Relaxed structures from a DFT study of interstitial Ti in Y2O3 (Ia-3)

They can include metastable forms and reference structures, such as a clean host or a free molecule. Learned potentials proposed many of the starting structures, and made any amorphous part.

A periodic cell (O48TiY32, charge -4, net moment 2 μB), relaxed in DD-RSH-CAM:
81
Lattice="0 0 -10.6087 0 10.6087 0 10.6087 0 0" pbc="T T T"
Y 8.007 2.386 -10.565
Y 5.297 5.335 -10.585
Y 10.502 5.258 -10.511
Y 5.392 10.509 -10.488
O 6.639 3.885 -9.641
O 3.806 1.365 -9.538
O 1.522 6.677 -9.533
O 9.237 9.156 -9.417
O 9.574 1.367 -9.272
O 1.409 9.628 -9.29
O 1.109 3.791 -9.217
O 6.419 6.683 -9.17
O 4.119 9.083 -9.211
O 6.678 1.188 -9.065
O 3.894 4.26 -9.131
O 9.212 6.483 -9.022
Y 5.235 2.658 -8.305
Y 0.24 8.051 -8.242
Y 7.672 5.078 -8.064
Y 8.225 0.028 -8.029
Ti 7.974 7.926 -7.963
Y 2.319 5.277 -7.936
Y 2.903 10.563 -7.915
Y 10.524 2.684 -7.671
Y 5.27 8.026 -7.676
O 1.359 1.13 -6.829
O 3.933 6.358 -6.795
O 4.227 1.491 -6.674
O 6.371 3.794 -6.685
O 9.232 4.253 -6.679
O 1.061 6.682 -6.674
O 9.414 8.991 -6.718
O 6.732 9.484 -6.667
O 6.899 6.706 -6.5
O 9.107 1.375 -6.376
O 1.482 3.916 -6.346
O 3.905 9.255 -6.312
Y 2.597 7.66 -5.353
Y 0.025 10.511 -5.433
Y 5.334 0.031 -5.297
Y 2.636 2.323 -5.317
Y 7.973 2.981 -5.275
Y 0.013 5.306 -5.275
Y 5.4 5.414 -5.27
Y 7.858 8.251 -5.083
O 3.837 3.943 -4.254
O 6.799 1.401 -4.243
O 9.222 6.699 -4.237
O 1.48 9.236 -4.21
O 1.054 1.48 -3.961
O 9.561 3.827 -3.914
O 4.176 6.807 -3.948
O 6.28 9.262 -3.866
O 9.222 9.604 -3.913
O 3.928 1.075 -3.82
O 6.688 4.198 -3.805
O 1.384 6.353 -3.805
Y 5.325 2.639 -2.97
Y 10.554 8.013 -2.939
Y 2.327 0.002 -2.658
Y 2.98 5.314 -2.668
Y 8.266 5.371 -2.684
Y 7.651 10.597 -2.581
Y 5.338 7.909 -2.374
Y 10.606 2.673 -2.323
O 9.231 1.16 -1.511
O 1.371 4.249 -1.459
O 3.928 9.557 -1.481
O 4.242 3.815 -1.383
O 6.686 6.335 -1.399
O 9.614 6.693 -1.367
O 1.123 9.115 -1.427
O 6.368 1.469 -1.342
O 1.48 1.377 -1.092
O 9.101 3.943 -1.109
O 3.82 6.674 -1.081
O 6.692 9.215 -1.129
Y 7.975 7.759 -0.122
Y 2.659 8.308 -0.065
Y 10.525 10.517 -0.101
Y 2.646 2.972 -0.005

A periodic cell (O48TiY32, charge -1, net moment 3 μB), relaxed in DD-RSH-CAM:
81
Lattice="0 0 -10.6087 0 10.6087 0 10.6087 0 0" pbc="T T T"
Y 5.319 0.015 -10.574
Y 7.954 2.291 -10.556
Y 0.025 5.301 -10.599
Y 2.679 8.297 -10.577
Y 2.662 2.994 -10.485
O 6.783 3.921 -9.56
O 1.502 6.668 -9.561
O 9.152 9.217 -9.576
O 3.828 1.393 -9.507
O 9.587 1.466 -9.226
O 1.039 3.825 -9.196
O 3.937 4.318 -9.21
O 6.368 6.776 -9.246
O 4.286 9.123 -9.211
O 6.707 1.052 -9.091
O 9.247 6.339 -9.138
O 1.4 9.547 -9.132
Y 0.032 7.934 -8.298
Y 5.255 2.7 -8.224
Y 7.625 5.3 -7.958
Y 2.366 5.26 -7.868
Y 3.033 10.577 -7.949
Y 8.313 10.592 -7.947
Y 10.597 2.66 -7.6
Y 5.331 7.948 -7.605
O 1.405 1.063 -6.818
O 9.23 4.266 -6.78
O 3.934 6.419 -6.788
O 6.704 9.533 -6.76
O 4.341 1.334 -6.681
O 6.447 3.789 -6.7
O 1.064 6.78 -6.67
O 9.585 9.134 -6.694
O 9.136 1.385 -6.359
O 6.794 6.655 -6.368
O 3.827 9.199 -6.406
O 1.384 3.921 -6.326
Y 2.756 2.379 -5.511
Y 5.231 5.201 -5.38
Y 0.02 0.029 -5.3
Y 7.971 2.989 -5.314
Y 0.015 5.312 -5.294
Y 7.971 8.292 -5.319
Y 2.73 7.662 -5.242
Y 5.243 10.508 -5.212
O 1.373 9.201 -4.333
O 6.816 1.347 -4.226
O 9.129 6.688 -4.245
O 3.779 3.868 -4.11
O 1.148 1.501 -3.892
O 9.539 3.814 -3.914
O 4.317 6.669 -3.938
O 6.456 9.083 -3.901
O 3.913 1.185 -3.784
O 6.704 4.246 -3.849
O 1.391 6.38 -3.792
O 9.241 9.582 -3.821
Y 5.448 2.644 -2.981
Y 10.595 7.958 -3.015
Ti 2.652 2.619 -2.654
Y 8.291 5.318 -2.661
Y 2.409 10.395 -2.747
Y 3.014 5.414 -2.645
Y 7.633 10.576 -2.637
Y 5.254 8.013 -2.36
Y 10.497 2.63 -2.305
O 9.227 1.014 -1.453
O 1.412 4.155 -1.501
O 6.693 6.351 -1.506
O 6.4 1.486 -1.35
O 4.184 3.776 -1.413
O 9.57 6.774 -1.383
O 1.076 9.091 -1.396
O 3.94 9.584 -1.363
O 1.525 1.4 -1.122
O 9.113 3.92 -1.035
O 3.844 6.712 -1.041
O 6.788 9.226 -1.038
Y 5.324 5.306 -0.025
Y 7.959 7.602 -0.012
Y 0.044 10.603 -0.014

A periodic cell (O48TiY32, net moment 2 μB), relaxed in HSE06:
81
Lattice="0 0 -10.6087 0 10.6087 0 10.6087 0 0" pbc="T T T"
Y 2.672 2.999 -10.594
Y 0.002 5.295 -10.59
Y 5.307 5.304 -10.597
Y 10.57 10.606 -10.578
O 3.828 1.376 -9.567
O 6.791 3.904 -9.588
O 1.512 6.676 -9.556
O 9.064 9.2 -9.477
O 4.219 9.107 -9.253
O 6.681 1.022 -9.233
O 9.548 1.524 -9.208
O 1.058 3.813 -9.218
O 6.446 6.84 -9.209
O 3.941 4.274 -9.11
O 9.205 6.441 -9.104
O 1.383 9.587 -9.133
Y 5.362 2.586 -8.261
Y 0.121 7.965 -8.286
Y 2.989 0.024 -7.966
Y 7.616 5.186 -7.962
Ti 7.962 7.971 -7.964
Y 8.222 0.227 -7.856
Y 2.32 5.274 -7.942
Y 0.036 2.643 -7.586
Y 5.157 7.947 -7.622
O 6.71 9.417 -6.862
O 1.386 1.017 -6.785
O 9.229 4.222 -6.81
O 3.899 6.334 -6.765
O 4.185 1.511 -6.697
O 6.295 3.902 -6.686
O 1.071 6.801 -6.666
O 9.461 9.111 -6.707
O 6.82 6.725 -6.437
O 3.799 9.245 -6.365
O 9.25 1.406 -6.26
O 1.485 3.922 -6.337
Y 5.379 0.073 -5.397
Y 7.898 2.94 -5.362
Y 2.65 2.299 -5.287
Y 5.315 5.322 -5.298
Y 10.583 5.296 -5.313
Y 2.655 7.611 -5.276
Y 0.017 10.584 -5.297
Y 7.954 8.283 -5.174
O 3.817 3.937 -4.259
O 6.8 1.389 -4.202
O 9.114 6.662 -4.224
O 1.502 9.213 -4.236
O 1.045 1.466 -3.91
O 9.57 3.798 -3.928
O 4.258 6.802 -3.917
O 6.332 9.147 -3.933
O 3.936 1.048 -3.834
O 6.682 4.253 -3.829
O 1.381 6.334 -3.814
O 9.242 9.545 -3.782
Y 5.298 2.651 -3.001
Y 0.025 7.938 -2.988
Y 7.601 0.019 -2.654
Y 8.311 5.249 -2.668
Y 2.308 0.009 -2.649
Y 3.002 5.297 -2.646
Y 0.005 2.646 -2.301
Y 5.284 7.969 -2.325
O 9.225 1.039 -1.479
O 1.382 4.264 -1.471
O 6.679 6.341 -1.524
O 3.908 9.553 -1.505
O 6.333 1.487 -1.395
O 4.272 3.828 -1.369
O 9.597 6.757 -1.398
O 1.016 9.123 -1.368
O 6.788 9.226 -1.092
O 1.48 1.374 -1.018
O 9.13 3.919 -1.034
O 3.818 6.687 -1.041
Y 7.97 7.615 -0.148
Y 7.942 2.295 -0.028
Y 2.643 8.308 -0.028
Y 5.302 10.598 -0.015

A periodic cell (O48TiY32, charge +3, net moment 1 μB), relaxed in HSE06:
81
Lattice="0 0 -10.6087 0 10.6087 0 10.6087 0 0" pbc="T T T"
O 3.8 1.384 -9.585
O 6.752 3.926 -9.635
O 1.5 6.673 -9.548
O 4.185 9.112 -9.263
O 8.77 9.142 -9.333
O 9.537 1.49 -9.234
O 1.052 3.806 -9.224
O 3.925 4.29 -9.154
O 6.531 6.982 -9.212
O 6.647 1.105 -9.119
O 1.321 9.595 -9.143
O 9.17 6.511 -8.93
Y 5.242 2.661 -8.328
Y 0.187 7.941 -8.252
Y 2.969 0.03 -7.984
Y 7.663 5.055 -8.009
Ti 7.95 7.95 -7.966
Y 8.238 0.236 -7.923
Y 2.323 5.261 -7.948
Y 5.105 7.958 -7.681
Y 0.05 2.63 -7.604
O 6.731 9.389 -7.002
O 1.367 1 -6.778
O 9.254 4.186 -6.812
O 3.971 6.304 -6.789
O 4.241 1.485 -6.708
O 6.364 3.801 -6.698
O 1.108 6.788 -6.669
O 9.37 8.918 -6.721
O 7.13 6.757 -6.599
O 3.792 9.226 -6.384
O 9.149 1.364 -6.297
O 1.493 3.907 -6.347
Y 5.258 0.01 -5.321
Y 2.641 2.288 -5.306
Y 7.973 2.984 -5.274
Y 5.287 5.236 -5.29
Y 0.003 5.293 -5.308
Y 2.671 7.594 -5.273
Y 0.014 10.596 -5.271
Y 7.958 8.275 -5.075
O 6.771 1.367 -4.309
O 3.837 3.915 -4.289
O 1.494 9.207 -4.256
O 9.117 6.659 -4.199
O 6.295 9.14 -3.955
O 1.024 1.458 -3.929
O 9.569 3.811 -3.922
O 4.295 6.763 -3.95
O 3.919 1.022 -3.847
O 6.691 4.243 -3.826
O 1.392 6.331 -3.828
O 9.237 9.544 -3.786
Y 5.294 2.637 -3.012
Y 0.044 7.927 -2.988
Y 2.296 -0.001 -2.659
Y 7.589 0.043 -2.673
Y 2.996 5.292 -2.664
Y 8.312 5.248 -2.65
Y 10.607 2.654 -2.311
Y 5.248 7.973 -2.335
O 9.21 1.048 -1.497
O 1.373 4.269 -1.476
O 6.664 6.356 -1.537
O 3.9 9.569 -1.496
O 6.332 1.48 -1.401
O 4.268 3.833 -1.395
O 9.606 6.759 -1.368
O 0.997 9.137 -1.374
O 3.798 6.692 -1.067
O 6.784 9.241 -1.124
O 1.456 1.376 -1.035
O 9.13 3.924 -1.014
Y 7.943 7.624 -0.248
Y 5.278 5.303 -0.052
Y 0.006 0.055 -0.033
Y 7.928 2.306 -0.049
Y 2.651 3.002 -0.017
Y 0.034 5.281 -0.002
Y 2.621 8.306 -0.05
Y 5.289 10.607 -0.015

A periodic cell (O48TiY32, charge +3, net moment 1 μB), relaxed in DD-RSH-CAM:
81
Lattice="0 0 -10.6087 0 10.6087 0 10.6087 0 0" pbc="T T T"
Y 7.96 7.615 -10.607
O 1.45 6.672 -9.6
O 9.121 9.225 -9.566
O 6.789 3.93 -9.537
O 3.608 1.422 -9.367
O 6.668 0.997 -9.152
O 9.483 1.501 -9.249
O 1.212 3.62 -9.167
O 6.356 6.797 -9.209
O 4.239 9.097 -9.236
O 9.225 6.325 -9.138
O 1.359 9.499 -9.123
O 3.831 4.021 -8.757
Y 10.554 7.955 -8.315
Y 5.537 2.625 -8.239
Ti 2.645 2.662 -7.95
Y 2.973 10.383 -7.963
Y 8.29 10.577 -7.972
Y 7.61 5.355 -7.929
Y 2.318 5.548 -7.938
Y 10.362 2.699 -7.662
Y 5.345 7.977 -7.586
O 1.46 1.302 -7.144
O 3.932 6.433 -6.778
O 6.675 9.607 -6.763
O 4.079 1.703 -6.734
O 6.416 3.822 -6.651
O 9.232 4.326 -6.748
O 1.051 6.835 -6.665
O 9.544 9.135 -6.692
O 1.683 3.901 -6.534
O 9.111 1.394 -6.364
O 6.779 6.707 -6.335
O 3.841 9.26 -6.3
Y 5.317 0.013 -5.255
Y 5.302 5.32 -5.29
Y 10.604 5.36 -5.276
Y 7.94 8.317 -5.294
Y 10.53 10.588 -5.276
Y 7.965 3.028 -5.243
Y 2.668 7.638 -5.249
Y 2.658 2.374 -5.106
O 9.142 6.701 -4.264
O 1.45 9.249 -4.288
O 6.783 1.408 -4.238
O 3.814 3.954 -4.18
O 1.004 1.477 -3.971
O 9.591 3.855 -3.921
O 4.262 6.795 -3.899
O 6.329 9.158 -3.916
O 3.92 1.08 -3.798
O 6.69 4.278 -3.804
O 1.392 6.373 -3.804
O 9.214 9.587 -3.839
Y 5.334 2.679 -2.971
Y 10.598 7.966 -2.997
Y 8.311 5.319 -2.652
Y 2.285 10.578 -2.671
Y 7.589 0.005 -2.64
Y 3.006 5.354 -2.622
Y 10.566 2.644 -2.321
Y 5.301 7.966 -2.295
O 9.21 1.046 -1.488
O 1.371 4.244 -1.494
O 6.686 6.345 -1.454
O 3.899 9.559 -1.488
O 6.309 1.468 -1.371
O 9.571 6.774 -1.376
O 1.029 9.137 -1.393
O 4.287 3.846 -1.321
O 1.477 1.369 -1.112
O 9.116 3.916 -1.054
O 3.841 6.684 -1.004
O 6.757 9.231 -1.028
Y 2.633 2.95 -0.187
Y 10.597 0.004 -0.003
Y 7.935 2.295 -0.049
Y 5.369 5.344 -0.016
Y 10.583 5.31 -0.037
Y 2.623 8.294 -0.043
Y 5.296 10.572 -0.016

A periodic cell (O48TiY32, charge +3, atomic moments summing to 0.9 μB), relaxed in r2SCAN:
81
Lattice="0 0 -10.6087 0 10.6087 0 10.6087 0 0" pbc="T T T"
Y 5.354 5.335 -10.604
Y 7.957 7.615 -10.607
O 1.452 6.676 -9.614
O 9.112 9.227 -9.575
O 6.801 3.928 -9.535
O 3.625 1.408 -9.368
O 9.5 1.514 -9.26
O 6.676 0.985 -9.156
O 1.207 3.635 -9.174
O 6.35 6.805 -9.208
O 4.24 9.083 -9.238
O 9.229 6.312 -9.126
O 1.349 9.51 -9.115
O 3.848 4.033 -8.777
Y 10.55 7.952 -8.311
Y 5.546 2.606 -8.234
Ti 2.646 2.662 -7.952
Y 2.323 5.558 -7.952
Y 8.29 10.578 -7.976
Y 7.609 5.354 -7.925
Y 2.968 10.374 -7.95
Y 10.354 2.717 -7.667
Y 5.349 7.98 -7.59
O 1.444 1.291 -7.124
O 3.942 6.422 -6.785
O 6.671 9.619 -6.775
O 4.085 1.688 -6.728
O 9.224 4.338 -6.745
O 1.051 6.848 -6.663
O 9.55 9.126 -6.692
O 6.4 3.81 -6.641
O 1.668 3.915 -6.534
O 9.1 1.395 -6.365
O 6.787 6.705 -6.326
O 3.838 9.256 -6.288
Y 5.312 0.024 -5.261
Y 5.303 5.32 -5.286
Y 0.006 5.354 -5.279
Y 7.942 8.317 -5.293
Y 10.546 10.597 -5.297
Y 7.967 3.021 -5.238
Y 2.67 7.639 -5.246
Y 2.646 2.382 -5.107
O 9.134 6.698 -4.271
O 1.461 9.255 -4.301
O 6.791 1.404 -4.244
O 3.805 3.963 -4.188
O 0.994 1.485 -3.971
O 9.6 3.847 -3.925
O 4.268 6.803 -3.899
O 6.322 9.149 -3.922
O 3.922 1.081 -3.787
O 6.687 4.285 -3.795
O 1.389 6.369 -3.792
O 9.221 9.598 -3.835
Y 5.333 2.682 -2.967
Y 10.595 7.97 -2.996
Y 8.306 5.322 -2.651
Y 2.292 10.578 -2.675
Y 7.593 0.001 -2.642
Y 2.999 5.354 -2.617
Y 10.567 2.642 -2.325
Y 5.304 7.962 -2.296
O 9.212 1.039 -1.497
O 1.369 4.244 -1.506
O 6.678 6.333 -1.456
O 3.902 9.562 -1.5
O 6.3 1.476 -1.367
O 9.577 6.784 -1.37
O 1.023 9.13 -1.393
O 4.297 3.839 -1.321
O 1.486 1.36 -1.103
O 9.109 3.92 -1.049
O 3.829 6.677 -0.991
O 6.765 9.234 -1.021
Y 2.645 2.942 -0.186
Y 7.933 2.302 -0.054
Y 10.596 0.003 -0.006
Y 10.587 5.299 -0.031
Y 2.62 8.293 -0.046
Y 5.284 10.578 -0.013
